Relaxed structures: HfSi2

Films of HfSi2 with (100) faces were cut to different thicknesses. Each has the bulk's composition, and bare surfaces. The in-plane lattice was held at the bulk's, and all atoms relaxed.

The (100) surface of HfSi2 (Cmcm), 3.7 Å film, relaxed in PBEsol (GPAW):
12
Lattice="14.393 0 0 0 3.6422 0 0 0 14.8296" pbc="T T F"
Si 13.628 0.911 5.833
Si 0.765 2.732 5.833
Si 3.853 0.911 6.703
Si 10.54 2.732 6.703
Hf 8.561 0.911 7.168
Hf 5.832 2.732 7.168
Hf 1.364 0.911 7.662
Hf 13.029 2.732 7.662
Si 11.049 0.911 8.127
Si 3.344 2.732 8.127
Si 6.432 0.911 8.996
Si 7.961 2.732 8.996

The (100) surface of HfSi2 (Cmcm), 5.5 Å film, relaxed in PBEsol (GPAW):
18
Lattice="14.393 0 0 0 3.6422 0 0 0 16.6593" pbc="T T F"
Si 13.662 0.911 6.42
Si 0.731 2.732 6.42
Hf 8.555 0.911 6.495
Hf 5.838 2.732 6.495
Si 3.796 0.911 6.581
Si 10.597 2.732 6.581
Hf 1.561 0.911 8.33
Si 6.348 0.911 8.33
Si 10.659 0.911 8.33
Si 3.734 2.732 8.33
Si 8.045 2.732 8.33
Hf 12.832 2.732 8.33
Si 3.796 0.911 10.079
Si 10.597 2.732 10.079
Hf 8.555 0.911 10.165
Si 13.662 0.911 10.24
Si 0.731 2.732 10.24
Hf 5.838 2.732 10.165

The (100) surface of HfSi2 (Cmcm), 7.3 Å film, relaxed in PBEsol (GPAW):
24
Lattice="14.393 0 0 0 3.6422 0 0 0 18.4889" pbc="T T F"
Si 13.657 0.911 6.233
Si 0.736 2.732 6.233
Si 3.763 0.911 6.622
Hf 8.586 0.911 6.637
Hf 5.808 2.732 6.637
Si 10.63 2.732 6.622
Hf 1.485 0.911 8.207
Hf 12.908 2.732 8.207
Si 10.761 0.911 8.297
Si 3.632 2.732 8.297
Si 6.388 0.911 8.448
Si 8.005 2.732 8.448
Si 13.585 0.911 10.041
Si 0.808 2.732 10.041
Si 3.565 0.911 10.192
Si 10.828 2.732 10.192
Hf 8.682 0.911 10.281
Hf 5.711 2.732 10.281
Hf 1.389 0.911 11.852
Si 10.96 0.911 11.867
Si 3.433 2.732 11.867
Hf 13.004 2.732 11.852
Si 6.46 0.911 12.256
Si 7.933 2.732 12.256

The (100) surface of HfSi2 (Cmcm), 9.1 Å film, relaxed in PBEsol (GPAW):
30
Lattice="14.393 0 0 0 3.6422 0 0 0 20.3185" pbc="T T F"
Si 13.647 0.911 6.34
Si 0.746 2.732 6.34
Si 3.682 0.911 6.595
Hf 8.661 0.911 6.558
Hf 5.732 2.732 6.558
Si 10.711 2.732 6.595
Hf 1.486 0.911 8.325
Si 6.38 0.911 8.316
Si 10.785 0.911 8.298
Si 3.608 2.732 8.298
Si 8.014 2.732 8.316
Hf 12.908 2.732 8.325
Si 3.605 0.911 10.159
Hf 8.665 0.911 10.159
Si 13.597 0.911 10.159
Si 0.796 2.732 10.159
Hf 5.728 2.732 10.159
Si 10.788 2.732 10.159
Hf 1.486 0.911 11.993
Si 6.38 0.911 12.003
Si 10.785 0.911 12.02
Si 3.608 2.732 12.02
Si 8.014 2.732 12.003
Hf 12.908 2.732 11.993
Si 3.682 0.911 13.724
Si 10.711 2.732 13.724
Hf 8.661 0.911 13.761
Hf 5.732 2.732 13.761
Si 13.647 0.911 13.979
Si 0.746 2.732 13.979
